Relaxed structures: RbK2I3

Films of RbK2I3 were cut with (10-10) or (11-20) faces. Each has the bulk's composition, and bare surfaces. Indices refer to the conventional cell of the ordered crystal (P-3m1). On the cubic axes of the simpler crystal in which K and Rb aren't told apart, (10-10) is of the type {211} and (11-20) is of the type {110}. The in-plane lattice was held at the bulk's, and all atoms relaxed.

The (10-10) surface of RbK2I3 (P-3m1), 13.1 Å film, relaxed in HSE06:
18
Lattice="5.1196 0 0 0 12.5605 0 0 0 24.6034" pbc="T T F"
I 0 2.199 6.437
K 0 7.932 6.782
Rb 2.56 0.295 7.792
I 2.56 6.259 7.996
I 0 10.364 9.135
K 0 4.078 9.283
I 2.56 2.189 10.937
K 2.56 8.315 10.855
Rb 0 0 12.302
I 0 6.28 12.302
K 2.56 4.246 13.749
I 2.56 10.371 13.667
K 0 8.482 15.32
I 0 2.197 15.468
I 2.56 6.302 16.607
Rb 2.56 12.265 16.811
K 0 4.629 17.821
I 0 10.361 18.166

The (10-10) surface of RbK2I3 (P-3m1), 13.1 Å film, relaxed in PBEsol:
18
Lattice="5.0195 0 0 0 12.3132 0 0 0 24.6034" pbc="T T F"
I 0 2.2 6.546
K 0 7.77 6.85
Rb 2.51 0.293 7.879
I 2.51 6.111 8.077
I 0 10.159 9.195
K 0 4.012 9.373
K 2.51 8.155 10.865
I 2.51 2.149 10.965
Rb 0 0 12.302
I 0 6.157 12.302
I 2.51 10.164 13.639
K 2.51 4.158 13.738
K 0 8.302 15.231
I 0 2.154 15.408
I 2.51 6.202 16.526
Rb 2.51 12.02 16.724
K 0 4.543 17.754
I 0 10.113 18.057

The (10-10) surface of RbK2I3 (P-3m1), 13.1 Å film, relaxed in r2SCAN:
18
Lattice="5.0834 0 0 0 12.4811 0 0 0 24.6034" pbc="T T F"
I 0 2.233 6.466
K 0 7.869 6.779
Rb 2.542 0.289 7.816
I 2.542 6.201 8.041
I 0 10.294 9.163
K 0 4.071 9.331
I 2.542 2.179 10.938
K 2.542 8.269 10.859
Rb 0 0 12.302
I 0 6.241 12.302
K 2.542 4.212 13.745
I 2.542 10.302 13.665
K 0 8.411 15.272
I 0 2.187 15.441
I 2.542 6.28 16.562
Rb 2.542 12.193 16.787
K 0 4.612 17.824
I 0 10.248 18.137

The (11-20) surface of RbK2I3 (P-3m1), 12.6 Å film, relaxed in HSE06:
30
Lattice="12.5605 0 0 0 8.8674 0 0 0 23.0488" pbc="T T F"
I 10.318 1.425 6.389
Rb 0 4.434 6.425
I 2.243 7.442 6.389
I 6.28 4.434 6.482
K 4.274 1.493 6.652
K 8.287 7.374 6.652
Rb 0 0 8.865
K 8.34 2.935 8.901
I 2.169 2.993 8.931
K 4.22 5.933 8.901
I 10.391 5.874 8.931
I 6.28 0 9.026
K 4.209 1.516 11.524
I 10.361 1.451 11.524
Rb 0 4.434 11.524
I 6.28 4.434 11.524
I 2.199 7.416 11.524
K 8.352 7.352 11.524
I 6.28 0 14.023
K 8.34 2.935 14.147
I 2.169 2.993 14.118
K 4.22 5.933 14.147
I 10.391 5.874 14.118
Rb 0 0 14.183
K 4.274 1.493 16.397
K 8.287 7.374 16.397
Rb 0 4.434 16.624
I 6.28 4.434 16.567
I 10.318 1.425 16.659
I 2.243 7.442 16.659

The (11-20) surface of RbK2I3 (P-3m1), 12.6 Å film, relaxed in PBEsol:
30
Lattice="12.3132 0 0 0 8.6941 0 0 0 23.0488" pbc="T T F"
I 10.114 1.407 6.485
Rb 0 4.347 6.514
I 2.199 7.287 6.485
I 6.157 4.347 6.569
K 4.191 1.46 6.722
K 8.122 7.234 6.722
Rb 0 0 8.925
I 2.129 2.933 8.984
K 8.173 2.879 8.962
K 4.14 5.815 8.962
I 10.184 5.761 8.984
I 6.157 0 9.082
I 10.156 1.425 11.524
K 4.122 1.487 11.524
Rb 0 4.347 11.524
I 6.157 4.347 11.524
K 8.191 7.207 11.524
I 2.157 7.269 11.524
I 6.157 0 13.967
Rb 0 0 14.124
I 2.129 2.933 14.065
K 8.173 2.879 14.086
K 4.14 5.815 14.086
I 10.184 5.761 14.065
K 4.191 1.46 16.327
K 8.122 7.234 16.327
Rb 0 4.347 16.535
I 6.157 4.347 16.48
I 10.114 1.407 16.564
I 2.199 7.287 16.564

The (11-20) surface of RbK2I3 (P-3m1), 12.6 Å film, relaxed in r2SCAN:
30
Lattice="12.4811 0 0 0 8.8048 0 0 0 23.0488" pbc="T T F"
I 10.248 1.42 6.421
Rb 0 4.402 6.43
I 2.233 7.385 6.421
I 6.241 4.402 6.511
K 4.251 1.481 6.658
K 8.23 7.324 6.658
Rb 0 0 8.896
K 8.284 2.915 8.933
K 4.198 5.89 8.933
I 2.162 2.972 8.952
I 10.319 5.833 8.952
I 6.241 0 9.051
I 10.291 1.442 11.524
K 4.181 1.507 11.524
Rb 0 4.402 11.524
I 6.241 4.402 11.524
K 8.3 7.298 11.524
I 2.191 7.363 11.524
I 6.241 0 13.998
K 8.284 2.915 14.115
I 2.162 2.972 14.097
I 10.319 5.833 14.097
K 4.198 5.89 14.115
Rb 0 0 14.153
K 4.251 1.481 16.391
K 8.23 7.324 16.391
I 6.241 4.402 16.538
I 10.248 1.42 16.628
Rb 0 4.402 16.619
I 2.233 7.385 16.628
